Computed properties of MgHg5Se2Te4 (P3m1)

MgHg5Se2Te4 was modelled from MgCd5Se2Te4 (P3m1; itself made from CdTe by substitution) by replacing Cd by Hg.

PBEsol: plane-wave DFT (GPAW), gave the structure
PET-OMat-S: machine-learned potential, relaxed for itself

Computing times, on virtual CPUs of a shared Intel Xeon server
Method | k-points | One run
PBEsol (GPAW) | 7×7×1 | 3.2 min on 2 CPUs
HSEsol (VASP) | 4×4×1 | not given
PET-OMat-S | n/a | under 1 s on 1 CPU
One run is the wall time to compute the 12-atom cell from scratch, at fixed geometry with those k-points, plus any analysis of its bands, orbitals and charges, which differs between methods.

The crystal is trigonal (P3m1). Its primitive cell in fractional coordinates:
a, b, c = 4.509, 4.509, 22.138 Å; α, β, γ = 90°, 90°, 120°
Mg 0 0 0.5051
Se 0.6667 0.3333 0.7977
Se 0 0 0.953
Hg 0.6667 0.3333 0.9879
Hg 0 0 0.1622
Hg 0.6667 0.3333 0.3357
Hg 0.6667 0.3333 0.6772
Hg 0 0 0.8316
Te 0.6667 0.3333 0.1162
Te 0 0 0.2893
Te 0.6667 0.3333 0.4627
Te 0 0 0.6314

Mg has 4 Te at 2.77 to 2.80 Å.

Property | PBEsol | PET-OMat-S
Formation energy (eV/atom) | −0.280 | −0.278
Volume per atom (Å³) | 32.48 | 34.48
Bulk modulus (GPa) | 43 | 35
Shear modulus (GPa) | 13 | 13
Debye temperature from elasticity (K) | 139 | 142
Highest TO phonon at Γ (cm⁻¹) | 260 | 250

It has no band gap in PBEsol.

At 0 K, PBEsol finds no imaginary vibration at the zone centre.